Relaxed structures: Al3GaO4

A uniaxial stress strained Al3GaO4 along [001]. Positive strain is tensile. Indices refer to the conventional cell of the ordered crystal (P1). The atoms and the rest of the lattice relaxed, so that the only stress is the imposed one.

Al3GaO4 (P1), relaxed in SCAN+rVV10 (VASP):
8
Lattice="1.2474 -4.115 -2.5256 1.2589 4.1137 -2.5206 5.6371 0.0037 0.021" pbc="T T T"
O 5.472 -2.184 -3.369
O 2.617 -2.025 -3.404
O 2.648 1.945 -3.384
O 5.479 2.094 -3.343
Al 1.282 -2.856 -2.545
Ga 4.092 -1.111 -2.542
Al 4.098 1.364 -2.519
Al 1.28 2.777 -2.535

Al3GaO4 (P1), -2.4% uniaxial strain along [001], relaxed in r2SCAN (our DFT code):
8
Lattice="1.2075 -4.1775 -2.5354 1.214 4.1767 -2.5334 5.5146 0.0004 0.0529" pbc="T T T"
O 5.322 -2.25 -3.366
O 2.542 -2.021 -3.419
O 2.565 1.953 -3.402
O 5.334 2.151 -3.34
Al 1.246 -2.907 -2.554
Ga 3.999 -1.131 -2.526
Al 3.991 1.36 -2.51
Al 1.241 2.842 -2.543

Al3GaO4 (P1), -2.4% uniaxial strain along [001], relaxed in PBEsol (our DFT code):
8
Lattice="1.2229 -4.1711 -2.5459 1.2291 4.1692 -2.5424 5.5431 0.0001 0.0335" pbc="T T T"
O 5.364 -2.233 -3.393
O 2.57 -2.033 -3.436
O 2.589 1.961 -3.42
O 5.374 2.134 -3.369
Al 1.261 -2.903 -2.563
Al 1.254 2.837 -2.551
Ga 4.027 -1.13 -2.545
Al 4.02 1.358 -2.528

Al3GaO4 (P1), -2.4% uniaxial strain along [001], relaxed in SCAN+rVV10 (VASP):
8
Lattice="1.1964 -4.1593 -2.5285 1.2141 4.1616 -2.5263 5.502 0.0078 0.0587" pbc="T T T"
O 5.306 -2.227 -3.351
O 2.532 -2.022 -3.412
O 2.562 1.95 -3.395
O 5.325 2.142 -3.328
Al 1.236 -2.897 -2.546
Ga 3.974 -1.107 -2.514
Al 3.981 1.365 -2.496
Al 1.238 2.828 -2.537

Al3GaO4 (P1), -1.2% uniaxial strain along [001], relaxed in r2SCAN (our DFT code):
8
Lattice="1.2309 -4.1534 -2.533 1.2378 4.1533 -2.532 5.5824 0.0006 0.035" pbc="T T T"
O 5.404 -2.22 -3.374
O 2.585 -2.024 -3.416
O 2.61 1.954 -3.4
O 5.412 2.125 -3.348
Al 1.268 -2.884 -2.555
Ga 4.053 -1.129 -2.535
Al 4.049 1.362 -2.52
Al 1.262 2.817 -2.543

Al3GaO4 (P1), -1.2% uniaxial strain along [001], relaxed in PBEsol (our DFT code):
8
Lattice="1.2464 -4.1483 -2.5432 1.2526 4.1468 -2.5404 5.6113 0.0001 0.0159" pbc="T T T"
O 5.445 -2.208 -3.4
O 2.613 -2.033 -3.432
O 2.634 1.96 -3.416
O 5.452 2.111 -3.375
Al 1.283 -2.882 -2.564
Ga 4.082 -1.128 -2.554
Al 1.276 2.813 -2.551
Al 4.078 1.36 -2.538

Al3GaO4 (P1), -1.2% uniaxial strain along [001], relaxed in SCAN+rVV10 (VASP):
8
Lattice="1.2235 -4.1373 -2.5283 1.238 4.1375 -2.5242 5.5696 0.0057 0.0368" pbc="T T T"
O 5.391 -2.205 -3.364
O 2.577 -2.024 -3.409
O 2.605 1.947 -3.391
O 5.403 2.117 -3.339
Al 1.261 -2.877 -2.546
Ga 4.036 -1.108 -2.531
Al 4.041 1.365 -2.511
Al 1.26 2.802 -2.536

Al3GaO4 (P1), +1.2% uniaxial strain along [001], relaxed in r2SCAN (our DFT code):
8
Lattice="1.2751 -4.1095 -2.525 1.2823 4.111 -2.5269 5.718 0.0007 0.0044" pbc="T T T"
O 5.563 -2.172 -3.382
O 2.666 -2.021 -3.405
O 2.695 1.95 -3.389
O 5.564 2.084 -3.355
Al 1.31 -2.843 -2.554
Ga 4.161 -1.125 -2.548
Al 4.162 1.366 -2.536
Al 1.304 2.771 -2.543

Al3GaO4 (P1), +1.2% uniaxial strain along [001], relaxed in PBEsol (our DFT code):
8
Lattice="1.2906 -4.1068 -2.5342 1.297 4.1072 -2.5345 5.7478 0.0001 -0.0146" pbc="T T T"
O 5.602 -2.168 -3.404
O 2.692 -2.027 -3.418
O 2.717 1.952 -3.403
O 5.602 2.079 -3.379
Al 1.327 -2.843 -2.564
Ga 4.194 -1.125 -2.568
Al 4.193 1.365 -2.556
Al 1.32 2.769 -2.551

Al3GaO4 (P1), +1.2% uniaxial strain along [001], relaxed in SCAN+rVV10 (VASP):
8
Lattice="1.2699 -4.095 -2.5194 1.2791 4.0947 -2.517 5.7049 0.0021 0.0073" pbc="T T T"
O 5.55 -2.167 -3.369
O 2.656 -2.022 -3.393
O 2.687 1.94 -3.375
O 5.551 2.078 -3.344
Al 1.303 -2.838 -2.542
Ga 4.151 -1.109 -2.549
Al 4.153 1.366 -2.527
Al 1.299 2.756 -2.532

Al3GaO4 (P1), +2.4% uniaxial strain along [001], relaxed in r2SCAN (our DFT code):
8
Lattice="1.2964 -4.0897 -2.5193 1.3035 4.0928 -2.5237 5.7858 0.0006 -0.009" pbc="T T T"
O 5.64 -2.154 -3.381
O 2.704 -2.017 -3.396
O 2.735 1.946 -3.381
O 5.637 2.071 -3.356
Al 1.331 -2.825 -2.553
Ga 4.217 -1.123 -2.553
Al 4.218 1.368 -2.544
Al 1.325 2.751 -2.542

Al3GaO4 (P1), +2.4% uniaxial strain along [001], relaxed in PBEsol (our DFT code):
8
Lattice="1.3117 -4.0866 -2.5284 1.318 4.0882 -2.5308 5.816 -0.0001 -0.0279" pbc="T T T"
O 5.68 -2.148 -3.403
O 2.73 -2.022 -3.409
O 2.758 1.948 -3.395
O 5.676 2.062 -3.379
Al 1.348 -2.825 -2.562
Ga 4.248 -1.123 -2.573
Al 4.249 1.367 -2.562
Al 1.34 2.749 -2.55

Al3GaO4 (P1), +2.4% uniaxial strain along [001], relaxed in SCAN+rVV10 (VASP):
8
Lattice="1.2931 -4.0759 -2.5139 1.2991 4.0763 -2.5145 5.7725 -0.0002 -0.0071" pbc="T T T"
O 5.629 -2.152 -3.37
O 2.695 -2.018 -3.384
O 2.725 1.934 -3.368
O 5.623 2.063 -3.346
Ga 4.21 -1.107 -2.555
Al 1.326 -2.822 -2.542
Al 4.208 1.368 -2.537
Al 1.319 2.734 -2.532

Al3GaO4 (P1), +2.4% uniaxial strain along [001], other dimensions held, relaxed in r2SCAN (our DFT code):
8
Lattice="1.2837 -4.1313 -2.5295 1.291 4.1318 -2.5296 5.7859 0.0007 0.0195" pbc="T T T"
O 5.62 -2.198 -3.374
O 2.683 -2.019 -3.404
O 2.718 1.946 -3.386
O 5.619 2.108 -3.343
Al 1.32 -2.855 -2.563
Ga 4.208 -1.135 -2.55
Al 4.207 1.377 -2.536
Al 1.314 2.781 -2.55

Al3GaO4 (P1), +2.4% uniaxial strain along [001], other dimensions held, relaxed in PBEsol (our DFT code):
8
Lattice="1.2994 -4.1268 -2.5392 1.3058 4.1261 -2.5378 5.8159 0.0001 0" pbc="T T T"
O 5.66 -2.192 -3.398
O 2.709 -2.023 -3.418
O 2.741 1.947 -3.4
O 5.658 2.1 -3.368
Al 1.337 -2.854 -2.573
Ga 4.24 -1.135 -2.571
Al 4.238 1.376 -2.556
Al 1.33 2.777 -2.559

Al3GaO4 (P1), +2.4% uniaxial strain along [001], other dimensions held, relaxed in SCAN+rVV10 (VASP):
8
Lattice="1.2777 -4.1129 -2.525 1.289 4.1122 -2.521 5.7726 0.0035 0.0218" pbc="T T T"
O 5.607 -2.189 -3.364
O 2.673 -2.017 -3.394
O 2.711 1.935 -3.373
O 5.608 2.1 -3.333
Al 1.313 -2.847 -2.552
Ga 4.197 -1.117 -2.552
Al 4.199 1.378 -2.529
Al 1.31 2.762 -2.541
